Relaxed structures: Ca2Ta2O7

A uniaxial stress strained Ca2Ta2O7 along [111]. Positive strain is tensile. The atoms and the rest of the lattice relaxed, so that the only stress is the imposed one.

Ca2Ta2O7 (Fd-3m), -1.6% uniaxial strain along [111], relaxed in HSE06 (VASP):
{"group": "R-3m", "cell": {"a": 7.408, "c": 17.794}, "sites": [["Ca", "3a", 0, 0, 0], ["Ca", "9d", 0, 0.5, 0.5], ["O", "6c", 0, 0, 0.1258], ["O", "18h", 0.077, 0.5385, 0.1063], ["O", "18h", 0.0784, 0.5392, 0.3557], ["Ta", "3b", 0, 0, 0.5], ["Ta", "9e", 0, 0.5, 0]]}

Ca2Ta2O7 (Fd-3m), -1.6% uniaxial strain along [111], relaxed in PBEsol (VASP):
{"group": "R-3m", "cell": {"a": 7.396, "c": 17.765}, "sites": [["Ca", "3b", 0, 0, 0.5], ["Ca", "9e", 0, 0.5, 0], ["O", "6c", 0, 0, 0.3742], ["O", "18h", 0.0751, 0.5376, 0.6068], ["O", "18h", 0.0768, 0.5384, 0.856], ["Ta", "3a", 0, 0, 0], ["Ta", "9d", 0, 0.5, 0.5]]}

Ca2Ta2O7 (Fd-3m), -1.6% uniaxial strain along [111], relaxed in r2SCAN (VASP):
{"group": "R-3m", "cell": {"a": 7.417, "c": 17.814}, "sites": [["Ca", "3b", 0, 0, 0.5], ["Ca", "9e", 0, 0.5, 0], ["O", "6c", 0, 0, 0.3741], ["O", "18h", 0.0759, 0.538, 0.6066], ["O", "18h", 0.0773, 0.5387, 0.8559], ["Ta", "3a", 0, 0, 0], ["Ta", "9d", 0, 0.5, 0.5]]}

Ca2Ta2O7 (Fd-3m), -0.8% uniaxial strain along [111], relaxed in HSE06 (VASP):
{"group": "R-3m", "cell": {"a": 7.396, "c": 17.938}, "sites": [["Ca", "3b", 0, 0, 0.5], ["Ca", "9e", 0, 0.5, 0], ["O", "6c", 0, 0, 0.3746], ["O", "18h", 0.0775, 0.5387, 0.6059], ["O", "18h", 0.0781, 0.5391, 0.8556], ["Ta", "3a", 0, 0, 0], ["Ta", "9d", 0, 0.5, 0.5]]}

Ca2Ta2O7 (Fd-3m), -0.8% uniaxial strain along [111], relaxed in PBEsol (VASP):
{"group": "R-3m", "cell": {"a": 7.383, "c": 17.91}, "sites": [["Ca", "3a", 0, 0, 0], ["Ca", "9d", 0, 0.5, 0.5], ["O", "6c", 0, 0, 0.1254], ["O", "18h", 0.0757, 0.5379, 0.1064], ["O", "18h", 0.0765, 0.5383, 0.356], ["Ta", "3b", 0, 0, 0.5], ["Ta", "9e", 0, 0.5, 0]]}

Ca2Ta2O7 (Fd-3m), -0.8% uniaxial strain along [111], relaxed in r2SCAN (VASP):
{"group": "R-3m", "cell": {"a": 7.404, "c": 17.959}, "sites": [["Ca", "3a", 0, 0, 0], ["Ca", "9d", 0, 0.5, 0.5], ["O", "6c", 0, 0, 0.1254], ["O", "18h", 0.0764, 0.5382, 0.1062], ["O", "18h", 0.0771, 0.5385, 0.3559], ["Ta", "3b", 0, 0, 0.5], ["Ta", "9e", 0, 0.5, 0]]}

Ca2Ta2O7 (Fd-3m), +0.8% uniaxial strain along [111], relaxed in HSE06 (VASP):
{"group": "R-3m", "cell": {"a": 7.371, "c": 18.228}, "sites": [["Ca", "3a", 0, 0, 0], ["Ca", "9d", 0, 0.5, 0.5], ["O", "6c", 0, 0, 0.1246], ["O", "18h", 0.0777, 0.5388, 0.3554], ["O", "18h", 0.0783, 0.5391, 0.1052], ["Ta", "3b", 0, 0, 0.5], ["Ta", "9e", 0, 0.5, 0]]}

Ca2Ta2O7 (Fd-3m), +0.8% uniaxial strain along [111], relaxed in PBEsol (VASP):
{"group": "R-3m", "cell": {"a": 7.358, "c": 18.199}, "sites": [["Ca", "3b", 0, 0, 0.5], ["Ca", "9e", 0, 0.5, 0], ["O", "6c", 0, 0, 0.3754], ["O", "18h", 0.076, 0.538, 0.8558], ["O", "18h", 0.0767, 0.5384, 0.6055], ["Ta", "3a", 0, 0, 0], ["Ta", "9d", 0, 0.5, 0.5]]}

Ca2Ta2O7 (Fd-3m), +0.8% uniaxial strain along [111], relaxed in r2SCAN (VASP):
{"group": "R-3m", "cell": {"a": 7.379, "c": 18.249}, "sites": [["Ca", "3b", 0, 0, 0.5], ["Ca", "9e", 0, 0.5, 0], ["O", "6c", 0, 0, 0.3754], ["O", "18h", 0.0766, 0.5383, 0.8557], ["O", "18h", 0.0772, 0.5386, 0.6054], ["Ta", "3a", 0, 0, 0], ["Ta", "9d", 0, 0.5, 0.5]]}

Ca2Ta2O7 (Fd-3m), +1.6% uniaxial strain along [111], relaxed in HSE06 (VASP):
{"group": "R-3m", "cell": {"a": 7.359, "c": 18.372}, "sites": [["Ca", "3b", 0, 0, 0.5], ["Ca", "9e", 0, 0.5, 0], ["O", "6c", 0, 0, 0.3757], ["O", "18h", 0.0774, 0.5387, 0.8553], ["O", "18h", 0.0786, 0.5393, 0.6048], ["Ta", "3a", 0, 0, 0], ["Ta", "9d", 0, 0.5, 0.5]]}

Ca2Ta2O7 (Fd-3m), +1.6% uniaxial strain along [111], relaxed in PBEsol (VASP):
{"group": "R-3m", "cell": {"a": 7.347, "c": 18.343}, "sites": [["Ca", "3b", 0, 0, 0.5], ["Ca", "9e", 0, 0.5, 0], ["O", "6c", 0, 0, 0.3757], ["O", "18h", 0.0757, 0.5378, 0.8557], ["O", "18h", 0.0771, 0.5386, 0.6052], ["Ta", "3a", 0, 0, 0], ["Ta", "9d", 0, 0.5, 0.5]]}

Ca2Ta2O7 (Fd-3m), +1.6% uniaxial strain along [111], relaxed in r2SCAN (VASP):
{"group": "R-3m", "cell": {"a": 7.367, "c": 18.394}, "sites": [["Ca", "3a", 0, 0, 0], ["Ca", "9d", 0, 0.5, 0.5], ["O", "6c", 0, 0, 0.1242], ["O", "18h", 0.0764, 0.5382, 0.3555], ["O", "18h", 0.0776, 0.5388, 0.1051], ["Ta", "3b", 0, 0, 0.5], ["Ta", "9e", 0, 0.5, 0]]}

Ca2Ta2O7 (Fd-3m), +1.6% uniaxial strain along [111], other dimensions held, relaxed in HSE06 (VASP):
{"group": "R-3m", "cell": {"a": 7.382, "c": 18.372}, "sites": [["Ca", "3a", 0, 0, 0], ["Ca", "9d", 0, 0.5, 0.5], ["O", "6c", 0, 0, 0.1244], ["O", "18h", 0.0781, 0.5391, 0.3551], ["O", "18h", 0.0791, 0.5395, 0.1048], ["Ta", "3b", 0, 0, 0.5], ["Ta", "9e", 0, 0.5, 0]]}

Ca2Ta2O7 (Fd-3m), +1.6% uniaxial strain along [111], other dimensions held, relaxed in PBEsol (VASP):
{"group": "R-3m", "cell": {"a": 7.371, "c": 18.343}, "sites": [["Ca", "3b", 0, 0, 0.5], ["Ca", "9e", 0, 0.5, 0], ["O", "6c", 0, 0, 0.3756], ["O", "18h", 0.0765, 0.5383, 0.8556], ["O", "18h", 0.0777, 0.5388, 0.6051], ["Ta", "3a", 0, 0, 0], ["Ta", "9d", 0, 0.5, 0.5]]}

Ca2Ta2O7 (Fd-3m), +1.6% uniaxial strain along [111], other dimensions held, relaxed in r2SCAN (VASP):
{"group": "R-3m", "cell": {"a": 7.391, "c": 18.394}, "sites": [["Ca", "3a", 0, 0, 0], ["Ca", "9d", 0, 0.5, 0.5], ["O", "6c", 0, 0, 0.1243], ["O", "18h", 0.0771, 0.5386, 0.3554], ["O", "18h", 0.0781, 0.539, 0.105], ["Ta", "3b", 0, 0, 0.5], ["Ta", "9e", 0, 0.5, 0]]}
